CuNiP (F-43m)

The starting structure is a calculated one from the Alexandria database (agm003159459).

How was it computed?
r2SCAN: meta-GGA DFT (our DFT code), gave the structure
PBEsol: plane-wave DFT (our DFT code), relaxed for itself

Computing times, on virtual CPUs of a shared AMD EPYC server
Method | k-points | One run
r2SCAN (our DFT code) | 11×11×11 | 23 s on 1 CPU
PBEsol (our DFT code) | 11×11×11 | 16 s on 1 CPU
LAK (VASP) | 11×11×11 | not given
HSE06 (our DFT code) | 9×9×9 | 43 s on 2 CPUs
RPA@r2SCAN (VASP) | n/a | not given
PBEsol+DMFT (w2dynamics) | 20×20×20 | not given
One run is the wall time to compute the 3-atom cell from scratch, at fixed geometry with those k-points, plus any analysis of its bands, orbitals and charges, which differs between methods. The RPA's time for a cell covers about twenty starts of its program, on the primitive cell and several k-meshes, which count as one run. DMFT's k-points and times are for primitive cells, which can have fewer atoms, and one run covers its bands and all the iterations of its loop.

The properties listed below are for a state with no moment on Ni. The formation energy's elemental references include orthorhombic P. The plasma energy is the unscreened one, from the bands' slopes on the Fermi surface, which was sampled on a fine grid of its own, and not on the k-mesh. It is not the plasmon's energy, which is shifted by transitions between bands. Among metals that have been measured, Drude fits to optical data mostly come within 10% of such values for simple and noble metals. They are up to about 40% lower for transition metals and their compounds, and lower still for strongly correlated ones. The resistivity is only the part that phonons cause in a perfect, ordered crystal, by the Boltzmann equation with harmonic phonons and no thermal expansion. In tests, half of 74 compounds measured 1.1 to 2 times r2SCAN's value, or 1.2 to 2.1 times PBEsol's, in part from their defects. A quarter measured more, carbides often several times as much, and a few about a third less than was computed.

What does the calculation predict?
Property | Method and value
Formation energy (eV/atom) | r2SCAN gives −0.275, PBEsol gives −0.297
Volume per atom (Å³) | r2SCAN gives 12.52, PBEsol gives 12.34
Resistivity from phonons at 300 K (mean over directions), in μΩ cm | r2SCAN gives 8.0, PBEsol gives 7.4
Drude plasma energy (mean over directions), in eV | r2SCAN gives 7.40, PBEsol gives 7.35

It has no band gap in r2SCAN, and the states at the Fermi level are mainly Ni d and P p. It has none in HSE06 either. Dynamical mean-field theory (PBEsol+DMFT in w2dynamics; U = 8.5 eV and J = 0.93 eV on Ni d; a static U of 2 eV on P p) describes the paramagnet at 600 K. Such results depend on U and J, and some true Mott insulators stay metals. The paramagnet is a Fermi liquid. It has a mass enhancement of 1.2 and no large unscreened d moment.

What is known of its stability?
At 0 K, r2SCAN finds no imaginary vibration in a supercell of 192 atoms. The RPA's numerical error is about 5 meV per atom in a crystal with a clear gap and 15 in one without, or at times three times that, so it doesn't resolve smaller differences. Its formation energies count from magnetic elements whose own energies can be 0.1 to 0.2 eV per atom off. In RPA@r2SCAN (VASP), at the r2SCAN geometry, this crystal's formation energy from the elements is −0.176 eV/atom.

Where are the atoms?
data_CuNiP
_symmetry_space_group_name_H-M 'F-43m'
_symmetry_Int_Tables_number 216
_cell_length_a 5.317
_cell_length_b 5.317
_cell_length_c 5.317
_cell_angle_alpha 90
_cell_angle_beta 90
_cell_angle_gamma 90
loop_
_atom_site_label
_atom_site_fract_x
_atom_site_fract_y
_atom_site_fract_z
P1 0.25 0.25 0.25
Ni1 0 0 0
Cu1 0 0 0.5